Relaxed structures: Y2ScInN4

In Y2ScInN4, one Y atom in 8 (site 1 of 2) was replaced by Zr or Hf. All runs used one cell of 32 atoms, in which the atoms and the lattice relaxed.

Zr substituting for Y (site 1 of 2) in Y2ScInN4 (P2/m), 1 in 8, relaxed in PBEsol (VASP):
{"group": "C2/m", "cell": {"a": 13.122, "b": 6.662, "c": 9.462, "beta": 90.68}, "sites": [["In", "8j", 0.1251, 0.2504, 0.2512], ["N", "4i", 0.0013, 0, 0.2435], ["N", "4i", 0.0014, 0.5, 0.2544], ["N", "4i", 0.2482, 0.5, 0.2418], ["N", "4i", 0.2492, 0, 0.2428], ["N", "8j", 0.1194, 0.2481, 0.5031], ["N", "8j", 0.1249, 0.2375, 0.9971], ["Sc", "2c", 0, 0, 0.5], ["Sc", "2d", 0, 0.5, 0.5], ["Sc", "4i", 0.2463, 0, 0.0009], ["Y", "2b", 0, 0.5, 0], ["Y", "4i", 0.25, 0.5, 0.4999], ["Y", "8j", 0.1246, 0.25, 0.75], ["Zr", "2a", 0, 0, 0]]}

Hf substituting for Y (site 1 of 2) in Y2ScInN4 (P2/m), 1 in 8, relaxed in PBEsol (VASP):
{"group": "C2/m", "cell": {"a": 13.114, "b": 6.66, "c": 9.451, "beta": 90.64}, "sites": [["Hf", "2a", 0, 0, 0], ["In", "8j", 0.1251, 0.2502, 0.2508], ["N", "4i", 0.0013, 0.5, 0.2544], ["N", "4i", 0.0015, 0, 0.241], ["N", "4i", 0.2481, 0.5, 0.2412], ["N", "4i", 0.2496, 0, 0.2427], ["N", "8j", 0.1192, 0.2477, 0.503], ["N", "8j", 0.1237, 0.2347, 0.9973], ["Sc", "2c", 0, 0, 0.5], ["Sc", "2d", 0, 0.5, 0.5], ["Sc", "4i", 0.2455, 0, 0.0011], ["Y", "2b", 0, 0.5, 0], ["Y", "4i", 0.2499, 0.5, 0.4998], ["Y", "8j", 0.1244, 0.2499, 0.7502]]}
